Relaxed structures from a DFT study of interstitial As in AlP (F-43m)

They can include metastable forms and reference structures, such as a clean host or a free molecule. Learned potentials proposed many of the starting structures, and made any amorphous part.

A periodic cell (Al64AsP64, charge +3), relaxed in r2SCAN:
129
Lattice="-10.9567 0 10.9567 0 10.9567 10.9567 -10.9567 10.9567 0" pbc="T T T"
Al -8.228 5.508 2.733
Al -10.961 13.676 2.729
Al -5.557 2.818 2.808
Al -10.944 8.181 2.783
Al -13.835 10.92 2.978
P -4.092 4.119 4.106
P -6.845 6.865 4.097
P -9.601 9.616 4.085
P -12.334 12.32 4.105
Al -8.212 2.779 5.455
Al -5.484 5.493 5.47
Al -13.709 8.197 5.518
Al -8.229 8.22 5.458
Al -16.472 10.973 5.534
Al -10.968 10.952 5.492
Al -13.69 13.706 5.491
Al -8.227 13.684 5.484
Al -10.958 16.427 5.479
P -6.838 4.123 6.84
P -9.597 6.863 6.834
P -4.091 6.858 6.846
P -12.335 9.585 6.847
P -6.862 9.605 6.841
P -15.051 12.333 6.842
P -9.605 12.329 6.845
P -12.323 15.074 6.852
Al -8.111 0.077 8.142
Al -5.556 8.152 8.149
Al -10.86 2.803 8.153
Al -5.437 2.768 8.195
Al -13.687 5.487 8.223
Al -8.216 5.499 8.184
Al -16.42 8.218 8.225
Al -10.964 8.222 8.214
Al -13.692 10.96 8.22
Al -8.259 10.95 8.212
Al -10.969 13.694 8.226
Al -5.5 13.698 8.213
Al -13.684 16.439 8.22
Al -8.224 16.427 8.223
P -9.574 4.134 9.587
P -6.859 6.846 9.6
P -12.326 6.852 9.585
P -15.054 9.587 9.581
P -9.602 9.586 9.589
P -4.113 9.593 9.618
P -12.329 12.328 9.589
P -6.892 12.347 9.567
P -17.744 12.353 9.564
P -15.047 15.079 9.585
P -9.602 15.075 9.586
P -12.322 17.831 9.6
Al -8.131 2.792 10.887
Al -10.948 5.509 10.949
Al -16.399 10.967 10.945
Al -16.473 16.377 10.944
Al -13.694 2.871 10.986
Al -16.431 5.494 10.965
Al -19.111 8.214 10.966
Al -13.688 8.227 10.953
Al -8.249 8.214 10.954
As -21.657 10.883 10.983
Al -2.706 10.892 11.044
Al -10.969 10.959 10.956
Al -5.643 10.96 10.959
Al -13.688 13.698 10.955
Al -8.257 13.705 10.963
Al -10.962 16.431 10.962
Al -13.82 18.954 11.006
P -12.296 4.132 12.344
P -9.589 6.846 12.335
P -15.055 6.852 12.319
P -17.768 9.596 12.316
P -12.325 9.588 12.325
P -15.052 12.333 12.325
P -9.599 12.327 12.327
P -4.117 12.308 12.324
P -20.414 12.405 12.291
P -17.811 15.056 12.347
P -12.33 15.073 12.328
P -6.864 15.079 12.309
P -9.6 17.845 12.297
P -6.879 9.563 12.352
P -15.175 17.698 12.379
P -12.687 20.371 12.532
Al -13.694 5.506 13.701
Al -8.237 5.463 13.699
Al -16.414 8.22 13.693
Al -10.961 8.224 13.69
Al -19.122 10.934 13.696
Al -13.686 10.96 13.685
Al -8.246 10.963 13.701
Al -16.422 13.683 13.693
Al -10.96 13.704 13.689
Al -13.707 16.395 13.716
Al -16.485 19.139 13.729
P -9.594 15.087 15.049
P -12.313 6.848 15.067
P -15.053 9.594 15.061
P -9.589 9.582 15.067
P -17.802 12.331 15.07
P -12.322 12.33 15.058
P -6.857 12.321 15.067
P -20.554 15.038 15.061
P -15.077 15.047 15.086
P -17.841 17.776 15.088
P -12.354 17.796 15.075
P -15.182 20.488 15.176
Al -13.691 8.216 16.411
Al -8.234 8.212 16.442
Al -16.434 10.943 16.417
Al -10.945 10.968 16.404
Al -13.687 13.686 16.423
Al -16.445 16.422 16.444
Al -10.958 16.433 16.437
P -12.295 9.575 17.783
P -15.078 12.336 17.804
P -9.569 12.335 17.775
P -17.819 15.059 17.806
P -12.336 15.051 17.816
P -20.55 17.803 17.82
P -15.076 17.78 17.819
P -17.802 20.52 17.802
Al -13.695 10.924 19.048
Al -21.901 19.187 19.179
P -20.369 20.572 20.427
P -15.078 15.066 20.529
P -17.796 17.795 20.532
P -12.299 12.283 20.586

A periodic cell (Al64AsP64, net moment 1 μB), relaxed in r2SCAN:
129
Lattice="-10.9567 0 10.9567 0 10.9567 10.9567 -10.9567 10.9567 0" pbc="T T T"
Al -0.173 0.191 0.197
Al -8.223 10.953 2.738
Al -2.777 0.02 2.768
P -4.108 4.121 4.096
P -6.849 6.854 4.098
P -9.595 9.589 4.098
P -12.324 12.341 4.098
Al -5.394 0.041 5.386
Al -8.204 2.781 5.444
Al -10.963 16.392 5.45
Al -2.733 2.748 5.464
Al -10.96 5.483 5.483
Al -5.47 5.497 5.465
Al -13.694 8.212 5.484
Al -8.217 8.224 5.467
Al -10.964 10.959 5.466
Al -5.473 10.951 5.479
Al -8.213 13.684 5.478
P -6.839 4.132 6.837
P -4.101 6.847 6.845
P -9.584 6.859 6.841
P -12.327 9.592 6.843
P -6.845 9.583 6.845
P -15.053 12.348 6.835
P -9.589 12.317 6.84
P -12.33 15.049 6.838
Al -7.915 0.326 7.955
Al -10.946 2.773 8.225
Al -5.44 2.789 8.203
Al -13.695 5.486 8.212
Al -8.209 5.498 8.21
Al -10.958 8.221 8.213
Al -5.467 8.22 8.214
Al -2.727 10.945 8.229
Al -13.701 10.96 8.205
Al -8.216 10.952 8.211
Al -10.96 13.683 8.211
Al -5.477 13.682 8.213
Al -13.723 16.387 8.205
Al -8.228 16.413 8.212
Al -11.012 19.053 8.23
P -9.584 4.14 9.584
P -12.332 6.86 9.586
P -6.839 6.857 9.584
P -15.074 9.594 9.576
P -9.586 9.587 9.584
P -4.099 9.584 9.592
P -12.329 12.317 9.584
P -6.846 12.317 9.585
P -17.731 12.426 9.613
P -9.591 15.043 9.587
P -15.062 15.061 9.604
P -12.394 17.712 9.591
P -10.312 20.166 10.308
Al -16.439 10.948 10.948
Al -13.708 2.771 10.952
Al -8.216 2.785 10.952
Al -10.96 5.498 10.959
Al -5.479 5.481 10.96
Al -13.704 8.227 10.952
Al -8.216 8.219 10.955
Al -10.959 10.95 10.956
Al -5.471 10.956 10.957
Al -13.699 13.673 10.964
Al -8.217 13.682 10.955
Al -10.971 16.395 10.961
Al -5.467 16.416 10.952
Al -8.228 19.074 11.031
Al -13.695 19.162 10.963
P -12.33 4.128 12.324
P -15.075 6.857 12.317
P -9.587 6.858 12.331
P -17.833 9.587 12.304
P -12.328 9.585 12.329
P -6.846 9.589 12.323
P -15.072 12.307 12.332
P -9.587 12.316 12.327
P -4.108 12.342 12.317
P -12.335 15.038 12.339
P -17.797 15.073 12.338
P -6.85 15.063 12.317
P -15.067 17.796 12.333
P -20.516 12.384 12.353
P -9.605 17.721 12.388
P -12.415 20.55 12.408
Al -10.956 2.767 13.7
Al -13.701 5.498 13.69
Al -8.213 5.486 13.697
Al -16.444 8.227 13.684
Al -10.956 8.222 13.704
Al -5.487 8.209 13.692
Al -13.695 10.949 13.705
Al -8.21 10.956 13.698
Al -16.434 13.685 13.699
Al -10.962 13.672 13.703
Al -5.476 13.711 13.676
Al -13.7 16.421 13.701
Al -8.211 16.397 13.721
Al -10.972 19.17 13.697
P -6.84 12.35 15.044
P -15.047 20.528 15.043
P -12.326 6.848 15.066
P -15.063 9.577 15.07
P -9.578 9.588 15.073
P -17.804 12.315 15.064
P -12.321 12.305 15.084
P -20.529 15.056 15.055
P -15.065 15.052 15.072
P -9.604 15.063 15.065
P -17.808 17.803 15.074
P -12.333 17.796 15.069
Al -13.678 8.22 16.449
Al -13.693 13.683 16.442
Al -16.436 16.426 16.436
Al -19.174 19.175 16.45
Al -10.94 10.94 16.452
P -17.669 20.582 17.659
P -12.296 9.574 17.84
P -15.056 12.311 17.811
P -9.594 12.406 17.753
P -17.803 15.054 17.804
P -12.329 15.068 17.804
P -20.57 17.738 17.765
P -15.072 17.803 17.805
Al -16.443 19.188 19.159
As -19.698 20.209 19.674
P -12.347 12.375 20.532
P -15.068 15.069 20.527
P -17.789 17.77 20.545

A periodic cell (Al64AsP64, charge +2, net moment 1 μB), relaxed in r2SCAN:
129
Lattice="-10.9567 0 10.9567 0 10.9567 10.9567 -10.9567 10.9567 0" pbc="T T T"
As -0.626 1.744 1.59
Al -2.811 5.505 2.838
Al -5.478 8.205 2.753
Al -8.202 10.913 2.769
Al -0.369 3.238 3.469
P -4.154 4.099 4.144
P -6.867 6.856 4.11
P -9.62 9.606 4.111
P -12.468 12.31 4.317
Al -5.517 5.497 5.501
Al -13.683 8.208 5.482
Al -8.231 8.229 5.478
Al -2.757 8.211 5.48
Al -5.494 10.946 5.465
Al -8.182 13.663 5.545
Al -2.862 2.791 5.628
Al -10.934 10.941 5.554
Al -10.942 16.514 5.576
P -9.598 6.859 6.84
P -6.859 9.591 6.845
P -6.861 4.106 6.859
P -4.121 6.849 6.852
P -12.333 9.577 6.873
P -15.11 12.299 6.917
P -9.582 12.329 6.886
P -12.321 15.082 6.876
Al -5.495 2.751 8.244
Al -13.678 5.472 8.205
Al -8.219 5.501 8.2
Al -2.755 5.494 8.238
Al -16.417 8.208 8.223
Al -10.952 8.208 8.235
Al -5.491 8.218 8.214
Al -0.015 8.182 8.191
Al -8.207 10.945 8.241
Al -2.775 10.922 8.162
Al -5.471 13.677 8.217
Al -8.195 16.419 8.244
Al -13.693 10.944 8.255
Al -10.959 13.696 8.251
P -9.599 4.115 9.55
P -12.323 6.829 9.605
P -6.853 6.851 9.587
P -15.062 9.57 9.612
P -9.589 9.585 9.596
P -4.117 9.587 9.581
P -17.794 12.307 9.582
P -12.329 12.326 9.605
P -6.84 12.326 9.595
P -15.067 15.069 9.599
P -9.581 15.065 9.601
P -12.326 17.806 9.598
Al -8.155 2.809 10.857
Al -10.885 5.511 10.936
Al -2.756 8.211 10.947
Al -2.789 13.642 10.89
Al -5.476 5.49 10.954
Al -13.68 8.211 10.972
Al -8.203 8.232 10.954
Al -5.483 10.947 10.955
Al -16.426 10.951 10.968
Al -10.953 10.955 10.967
Al -13.698 13.697 10.969
Al -8.217 13.685 10.965
Al -10.956 16.428 10.965
Al -5.47 16.407 10.967
Al -8.193 19.131 10.963
P -20.381 12.147 12.039
P -12.318 4.133 12.324
P -15.055 6.827 12.332
P -9.578 6.87 12.334
P -17.802 9.572 12.325
P -12.325 9.586 12.336
P -6.838 9.588 12.332
P -15.07 12.326 12.333
P -9.584 12.321 12.332
P -4.114 12.329 12.332
P -17.81 15.071 12.324
P -12.325 15.065 12.331
P -6.848 15.059 12.332
P -15.062 17.806 12.329
P -9.584 17.799 12.33
P -12.307 20.542 12.306
Al -8.184 5.525 13.668
Al -10.955 8.23 13.703
Al -2.764 10.94 13.685
Al -13.697 10.956 13.699
Al -8.216 10.952 13.696
Al -16.437 13.695 13.691
Al -10.955 13.691 13.696
Al -5.502 13.686 13.702
Al -13.692 16.431 13.694
Al -8.221 16.426 13.7
Al -16.423 19.177 13.695
Al -10.954 19.162 13.69
P -12.312 6.84 15.079
P -15.069 9.583 15.062
P -9.579 9.581 15.07
P -17.826 12.333 15.055
P -12.324 12.321 15.062
P -6.848 12.317 15.071
P -15.069 15.061 15.055
P -9.588 15.063 15.065
P -17.782 17.807 15.068
P -12.323 17.808 15.057
P -15.051 20.538 15.07
P -20.43 15.193 15.21
Al -10.955 10.952 16.425
Al -13.697 13.691 16.417
Al -8.217 13.696 16.429
Al -16.416 16.43 16.435
Al -10.955 16.436 16.424
Al -19.151 19.181 16.429
Al -16.428 21.909 16.43
P -12.324 9.57 17.786
P -15.08 12.324 17.778
P -9.577 12.316 17.792
P -17.78 15.066 17.82
P -12.326 15.062 17.785
P -20.494 17.825 17.838
P -15.051 17.801 17.806
P -17.774 20.534 17.797
Al -8.19 10.952 19.138
Al -10.954 13.69 19.128
P -20.468 20.44 20.446
P -12.33 12.293 20.466
P -15.057 15.066 20.528
P -17.77 17.786 20.554
Al -10.942 10.777 21.692

A periodic cell (Al64AsP64, charge +4, net moment 1 μB), relaxed in r2SCAN:
129
Lattice="-10.9567 0 10.9567 0 10.9567 10.9567 -10.9567 10.9567 0" pbc="T T T"
Al -8.145 8.189 0.048
Al -5.569 2.825 2.826
Al -0.002 2.757 2.76
Al -8.212 5.479 2.753
Al -10.88 8.133 2.826
Al -8.145 10.905 2.77
Al -13.739 10.97 2.932
P -4.084 4.111 4.111
P -6.836 6.851 4.104
P -9.585 9.604 4.112
P -12.3 12.342 4.131
Al -8.207 2.758 5.471
Al -10.941 5.474 5.479
Al -5.481 5.476 5.477
Al -13.689 8.21 5.517
Al -8.212 8.198 5.477
Al -10.952 10.95 5.513
Al -16.439 10.964 5.514
Al -13.69 13.704 5.507
Al -8.216 13.693 5.489
P -4.087 6.845 6.846
P -9.589 6.85 6.846
P -6.856 9.607 6.841
P -15.047 12.322 6.849
P -9.59 12.335 6.848
P -12.31 15.069 6.848
P -6.835 4.106 6.85
P -12.322 9.586 6.857
Al -10.86 2.827 8.13
Al -5.571 8.128 8.131
Al -8.134 0.062 8.173
Al -13.684 5.507 8.219
Al -8.209 5.482 8.196
Al -16.415 8.227 8.228
Al -10.952 8.219 8.221
Al -0.001 8.203 8.202
Al -8.254 10.949 8.212
Al -13.683 10.958 8.229
Al -16.398 13.706 8.207
Al -10.961 13.689 8.227
Al -13.691 16.41 8.211
Al -8.216 16.429 8.224
P -9.581 4.122 9.599
P -6.854 6.839 9.607
P -12.321 6.856 9.588
P -15.048 9.586 9.587
P -9.594 9.588 9.59
P -4.123 9.587 9.597
P -17.755 12.334 9.581
P -12.319 12.325 9.59
P -6.888 12.355 9.558
P -15.047 15.065 9.592
P -9.589 15.069 9.581
P -12.301 17.789 9.574
Al -8.135 2.783 10.896
Al -16.438 16.4 10.948
Al -13.74 18.986 10.944
Al -13.711 2.906 11
Al -16.431 5.502 10.968
Al -10.946 5.516 10.952
Al -13.682 8.228 10.96
Al -8.249 8.212 10.951
As -21.708 10.949 10.967
Al -2.809 10.938 10.98
Al -16.39 10.958 10.955
Al -10.963 10.956 10.958
Al -5.674 10.959 10.955
Al -13.682 13.685 10.956
Al -8.253 13.701 10.963
Al -10.951 16.404 10.964
P -15.05 6.85 12.322
P -9.584 6.848 12.336
P -17.76 9.587 12.328
P -12.318 9.587 12.327
P -15.047 12.328 12.329
P -9.592 12.323 12.325
P -4.121 12.318 12.325
P -20.434 12.379 12.345
P -17.798 15.065 12.345
P -12.322 15.059 12.328
P -6.855 15.072 12.306
P -9.585 17.806 12.311
P -12.291 4.139 12.351
P -6.882 9.56 12.353
P -15.102 17.762 12.364
P -12.44 20.508 12.369
Al -13.693 5.508 13.708
Al -8.216 5.483 13.697
Al -16.405 8.208 13.703
Al -10.957 8.224 13.691
Al -13.682 10.954 13.685
Al -8.248 10.962 13.702
Al -16.412 13.686 13.689
Al -10.951 13.692 13.692
Al -13.688 16.396 13.704
Al -16.459 19.157 13.716
P -12.307 6.846 15.069
P -15.05 9.591 15.062
P -9.585 9.58 15.068
P -17.797 12.341 15.068
P -12.321 12.326 15.057
P -6.852 12.307 15.073
P -20.528 15.061 15.067
P -15.07 15.062 15.073
P -9.587 15.067 15.061
P -17.812 17.795 15.079
P -12.348 17.797 15.074
P -15.103 20.508 15.111
Al -13.694 8.205 16.406
Al -8.216 8.221 16.434
Al -16.431 10.941 16.41
Al -10.947 10.963 16.4
Al -13.683 13.694 16.406
Al -21.906 16.435 16.44
Al -16.431 16.434 16.439
P -12.296 9.565 17.776
P -9.58 12.318 17.792
P -15.08 12.351 17.789
P -17.806 15.073 17.801
P -12.344 15.066 17.805
P -20.528 17.809 17.814
P -15.07 17.8 17.812
P -17.798 20.53 17.807
Al -13.714 10.912 19.009
Al -16.453 13.708 19.164
P -15.079 15.083 20.52
P -17.797 17.805 20.532
P -20.426 20.53 20.491
P -12.343 12.302 20.569

A periodic cell (Al27AsP27, charge +1), relaxed in r2SCAN:
55
Lattice="-8.2175 0 8.2175 0 8.2175 8.2175 -8.2175 8.2175 0" pbc="T T T"
Al -2.759 5.459 2.702
Al -5.446 8.021 2.739
Al -0.159 2.772 2.759
P -4.124 4.101 4.065
P -6.876 6.796 4.085
P -9.633 9.56 4.083
Al -2.758 2.729 5.43
Al -5.496 5.447 5.442
Al -8.2 8.234 5.417
Al -0.102 5.517 5.514
Al -2.743 8.126 5.505
Al -5.509 10.959 5.568
P -6.876 4.109 6.796
P -4.148 6.811 6.836
P -9.58 6.855 6.789
P -12.318 9.57 6.775
P -6.872 9.57 6.843
P -9.629 12.306 6.832
Al -5.421 2.779 8.076
Al -0.156 8.061 8.114
Al -2.784 5.43 8.204
Al -8.222 5.489 8.166
Al -10.939 8.223 8.152
Al -5.497 8.201 8.201
Al -2.775 10.946 8.202
Al -8.231 10.951 8.19
Al -5.508 13.68 8.193
As -15.071 9.512 9.371
P -9.61 4.128 9.532
P -12.298 6.821 9.508
P -9.581 9.573 9.54
P -6.869 6.843 9.554
P -4.135 9.582 9.559
P -12.355 12.294 9.573
P -6.862 12.315 9.556
P -9.651 15.013 9.582
Al -5.485 5.502 10.916
Al -8.231 8.206 10.924
Al -2.784 8.203 10.927
Al -5.502 10.942 10.93
Al -10.909 10.957 10.893
Al -8.237 13.659 10.923
P -14.236 10.409 11.426
P -9.622 6.841 12.283
P -12.217 9.55 12.291
P -6.875 9.576 12.295
P -9.596 12.317 12.303
P -15.106 12.453 12.342
P -12.348 15.062 12.303
Al -5.504 8.212 13.654
Al -8.234 10.937 13.661
Al -10.959 13.702 13.656
P -9.633 9.588 15.039
P -12.328 12.35 15.046
P -15.083 15.049 15.031

A periodic cell (Al27AsP27, charge +1), relaxed in r2SCAN:
55
Lattice="-8.2175 0 8.2175 0 8.2175 8.2175 -8.2175 8.2175 0" pbc="T T T"
Al -2.851 2.828 0.072
Al -8.225 8.184 0.063
Al -5.437 2.827 2.66
Al -2.839 5.445 2.674
Al -5.524 8.21 2.747
Al -0.027 2.728 2.756
Al -8.23 5.492 2.753
Al -10.964 8.218 2.766
P -4.127 4.122 4.128
P -6.867 6.846 4.131
P -9.602 9.586 4.13
Al -2.756 2.731 5.486
Al -8.224 2.925 5.492
Al -10.977 5.494 5.499
Al -5.503 5.484 5.494
Al -13.666 8.188 5.502
Al -8.235 8.213 5.498
Al -2.949 8.2 5.508
Al -5.515 10.951 5.5
Al -8.211 13.624 5.516
P -6.824 4.123 6.904
P -9.603 6.848 6.866
P -4.146 6.798 6.918
P -12.342 9.594 6.858
P -6.864 9.581 6.868
P -9.614 12.307 6.867
Al -8.236 5.485 8.225
Al -10.984 8.214 8.21
Al -5.494 8.22 8.233
Al -8.232 10.953 8.217
Al -5.521 13.709 8.207
Al -13.687 10.933 8.261
Al -10.953 13.656 8.269
P -9.599 4.123 9.602
P -6.811 6.8 9.582
P -12.373 6.869 9.575
P -15.089 9.591 9.604
P -9.613 9.59 9.559
P -4.12 9.587 9.608
P -12.311 12.285 9.636
P -6.883 12.351 9.576
P -9.612 15.057 9.62
Al -8.211 8.203 10.789
Al -10.932 10.908 11.012
Al -13.679 13.655 10.991
P -9.621 6.702 12.325
P -12.392 9.594 12.329
P -6.704 9.593 12.28
P -15.079 12.304 12.332
P -9.62 12.372 12.328
P -12.33 15.057 12.334
As -8.754 8.76 13.21
P -12.371 12.351 15.062
P -15.09 15.062 15.07
P -9.664 9.591 15.248

A periodic cell (Al27AsP27, charge +3), relaxed in r2SCAN:
55
Lattice="-8.2175 0 8.2175 0 8.2175 8.2175 -8.2175 8.2175 0" pbc="T T T"
Al -2.783 5.43 2.717
Al -0.207 2.747 2.759
Al -5.469 8 2.752
P -4.139 4.079 4.08
P -6.898 6.802 4.115
P -9.638 9.536 4.113
Al -2.784 2.709 5.435
Al -5.503 5.431 5.437
Al -0.11 5.508 5.519
Al -2.719 8.119 5.503
Al -8.248 8.19 5.472
Al -5.51 10.946 5.62
P -6.898 4.111 6.805
P -9.61 6.83 6.828
P -4.167 6.825 6.814
P -12.326 9.537 6.8
P -6.892 9.551 6.849
P -9.62 12.272 6.818
Al -5.462 2.747 8.014
Al -0.178 8.045 8.043
Al -2.699 5.509 8.111
Al -8.249 5.468 8.19
Al -10.969 8.188 8.189
Al -5.501 8.207 8.209
Al -8.232 10.939 8.21
Al -2.789 10.931 8.214
Al -5.518 13.658 8.22
P -9.634 4.111 9.54
P -12.324 6.802 9.543
P -6.892 6.845 9.546
P -9.592 9.548 9.546
As -15.098 9.531 9.562
P -4.141 9.568 9.565
P -12.356 12.282 9.584
P -6.87 12.296 9.57
P -9.628 15.031 9.587
Al -5.5 5.606 10.94
Al -8.231 8.205 10.937
Al -2.786 8.211 10.929
P -13.732 10.932 10.923
Al -10.817 10.948 10.926
Al -5.504 10.927 10.936
Al -8.222 13.657 10.922
P -9.625 6.825 12.272
P -12.38 9.597 12.271
P -6.877 9.568 12.297
P -15.074 12.28 12.301
P -9.592 12.34 12.326
P -12.331 15.069 12.33
Al -5.515 8.213 13.654
Al -8.226 10.931 13.65
Al -10.975 13.689 13.687
P -9.639 9.6 15.018
P -15.07 15.028 15.027
P -12.335 12.338 15.069

A periodic cell (Al27AsP27, charge +3), relaxed in r2SCAN with forces of up to 0.18 eV/Å left:
55
Lattice="-8.2175 0 8.2175 0 8.2175 8.2175 -8.2175 8.2175 0" pbc="T T T"
Al -2.708 2.706 0.035
Al -5.532 5.524 0.038
Al -8.226 8.221 0.015
Al -2.71 0.024 2.715
Al -0.029 2.706 2.713
Al -8.206 5.521 2.72
Al -5.53 8.203 2.717
Al -5.477 2.76 2.762
Al -2.758 5.481 2.763
P -4.121 4.127 4.124
P -6.858 6.858 4.133
P -9.602 9.603 4.128
Al -5.525 0.033 5.529
Al -8.206 2.715 5.526
Al -2.759 2.76 5.479
Al -5.482 5.484 5.486
Al -0.032 5.523 5.536
Al -8.234 8.227 5.457
Al -2.712 8.204 5.535
Al -10.827 5.614 5.617
Al -5.626 10.815 5.633
P -6.859 4.135 6.86
P -9.542 6.931 6.931
P -4.13 6.858 6.861
P -6.937 9.53 6.938
P -12.328 9.608 6.855
P -9.608 12.331 6.854
Al -5.524 2.715 8.209
Al -8.228 5.456 8.229
Al -2.714 5.522 8.211
Al -11.008 8.239 8.238
Al -5.454 8.227 8.235
Al -8.237 11.006 8.239
P -6.932 6.934 9.542
P -9.55 9.552 9.549
P -9.597 4.134 9.602
P -12.33 6.856 9.605
P -15.082 9.591 9.59
P -4.128 9.601 9.605
P -12.334 12.335 9.602
P -6.853 12.331 9.61
P -9.589 15.082 9.594
Al -5.614 5.619 10.825
Al -10.854 10.858 10.86
Al -8.238 8.24 11.011
P -9.6 6.856 12.334
P -12.344 9.603 12.347
P -6.853 9.606 12.331
P -9.601 12.337 12.339
P -12.34 15.071 12.345
P -15.066 12.329 12.352
As -12.376 12.336 12.376
P -9.585 9.591 15.087
P -12.348 12.33 15.073
P -15.081 15.085 15.085

A periodic cell (Al27AsP27, charge +3), relaxed in r2SCAN with forces of up to 0.16 eV/Å left:
55
Lattice="-8.2175 0 8.2175 0 8.2175 8.2175 -8.2175 8.2175 0" pbc="T T T"
Al -8.226 10.929 2.736
P -4.11 4.086 4.108
P -6.883 6.795 4.1
P -9.598 9.561 4.091
As -7.057 4.17 4.209
Al -2.769 8.174 5.429
Al -5.505 10.929 5.449
Al -11.005 5.495 5.526
Al -8.275 8.204 5.502
Al -10.947 10.901 5.492
Al -8.229 13.656 5.459
Al -5.314 5.544 5.583
P -6.892 4.063 6.825
P -9.604 6.824 6.846
P -12.324 9.538 6.83
P -6.861 9.564 6.823
P -9.606 12.312 6.835
P -4.087 6.901 6.913
Al -8.275 5.481 8.232
Al -10.973 8.173 8.205
Al -5.54 8.218 8.231
Al -13.658 10.859 8.219
Al -8.268 10.897 8.177
Al -2.791 10.965 8.242
Al -10.984 13.63 8.193
Al -8.203 16.399 8.206
P -9.716 15.136 9.5
P -9.593 4.07 9.583
P -12.325 6.802 9.564
P -6.854 6.809 9.579
P -9.595 9.533 9.558
P -15.088 9.551 9.578
P -4.132 9.557 9.569
P -12.338 12.298 9.574
P -6.88 12.302 9.562
Al -8.366 13.812 10.721
Al -10.944 5.464 10.928
Al -13.663 8.181 10.891
Al -8.265 8.15 10.921
Al -10.975 10.861 10.889
Al -5.44 10.879 10.904
Al -2.792 8.227 10.984
Al -13.72 13.65 10.952
P -9.603 6.814 12.327
P -6.877 9.536 12.332
P -12.346 9.555 12.31
P -15.084 12.295 12.312
P -12.343 15.026 12.3
P -9.592 12.295 12.357
Al -13.679 16.366 13.718
Al -8.356 10.691 13.842
P -12.355 12.282 15.044
P -15.095 15.03 15.054
P -9.717 9.474 15.155
Al -13.685 13.689 16.399

A periodic cell (Al27AsP27, net moment 1 μB), relaxed in r2SCAN with forces of up to 0.18 eV/Å left:
55
Lattice="-8.2175 0 8.2175 0 8.2175 8.2175 -8.2175 8.2175 0" pbc="T T T"
Al -2.734 0.017 2.734
Al -8.228 5.504 2.736
Al -3.053 5.728 3.073
P -6.844 6.87 4.1
P -9.574 9.606 4.092
P -4.183 4.072 4.17
Al -5.472 0.008 5.463
Al -8.208 2.751 5.464
Al -10.942 5.494 5.475
Al -5.47 5.51 5.474
Al -8.21 8.228 5.481
Al -2.787 8.319 5.54
Al -10.939 10.961 5.478
P -6.765 4.113 6.774
P -4.106 6.886 6.845
P -12.294 9.567 6.837
P -6.845 9.619 6.838
P -9.588 12.345 6.836
P -9.559 6.838 6.857
Al -8.093 5.475 8.14
Al -2.879 10.87 8.118
Al -2.736 5.504 8.202
Al -10.932 8.204 8.225
Al -5.448 8.26 8.204
Al -13.658 10.956 8.186
Al -8.229 10.962 8.21
Al -5.509 13.705 8.224
P -9.149 3.489 8.935
P -6.785 6.892 9.537
P -12.359 6.871 9.578
P -14.985 9.539 9.558
P -9.583 9.585 9.587
P -4.13 9.614 9.616
P -12.306 12.338 9.565
P -6.873 12.342 9.586
P -9.589 15.097 9.575
As -9.191 5.082 10.521
Al -5.452 5.502 10.92
Al -8.227 8.181 10.94
Al -16.349 10.866 10.941
Al -10.95 10.968 10.948
Al -13.683 8.224 10.958
Al -5.525 10.967 10.957
P -12.344 9.63 12.32
P -6.863 9.576 12.31
P -9.586 12.344 12.32
P -15.058 12.363 12.307
P -12.312 15.077 12.317
P -9.63 7.021 12.47
Al -8.242 5.513 13.685
Al -13.71 10.986 13.682
P -9.589 9.602 15.041
P -12.356 12.37 15.049
P -15.064 15.081 15.053
Al -8.217 8.232 16.415

A periodic cell (Al27AsP27, net moment 1 μB), relaxed in r2SCAN with forces of up to 0.13 eV/Å left:
55
Lattice="-8.2175 0 8.2175 0 8.2175 8.2175 -8.2175 8.2175 0" pbc="T T T"
Al -8.161 5.507 2.678
Al -8.258 10.915 2.744
P -4.092 4.099 4.067
P -6.825 6.875 4.079
P -9.63 9.497 4.059
Al -2.744 2.697 5.408
Al -8.191 2.834 5.432
Al -5.427 5.501 5.413
Al -5.486 0.034 5.49
Al -10.977 5.49 5.489
Al -0.017 5.473 5.49
Al -8.214 8.212 5.47
Al -5.484 10.914 5.519
P -4.032 6.975 6.626
P -6.82 4.195 6.824
P -9.602 6.866 6.847
P -12.329 9.63 6.843
P -9.518 12.205 6.776
P -6.8 9.492 6.889
Al -2.2 5.855 7.692
Al -8.096 0.121 8.145
Al -5.534 2.747 8.16
Al -13.677 5.484 8.2
Al -8.242 5.492 8.226
Al -10.961 8.247 8.209
Al -8.152 10.912 8.217
Al -5.409 8.075 8.261
As -3.834 5.84 9.308
P -9.364 15.215 9.504
P -9.588 4.094 9.579
P -6.924 6.842 9.638
P -12.314 6.864 9.571
P -15.037 9.634 9.58
P -9.6 9.634 9.577
P -4.093 9.552 9.562
P -6.814 12.317 9.563
P -12.726 12.045 9.945
Al -10.943 5.484 10.934
Al -13.671 8.244 10.933
Al -5.452 10.931 10.924
Al -11.005 16.298 10.881
Al -8.247 8.255 10.955
Al -10.928 10.975 10.986
Al -5.695 5.463 11.156
P -9.572 6.855 12.308
P -12.318 9.634 12.301
P -6.849 9.624 12.315
P -9.582 12.415 12.276
P -15.18 12.244 12.441
P -12.388 15.056 12.382
Al -10.889 8.331 13.582
P -9.534 9.664 15.01
P -15.051 15.071 15.043
P -12.321 12.31 15.064
Al -10.945 10.939 16.423
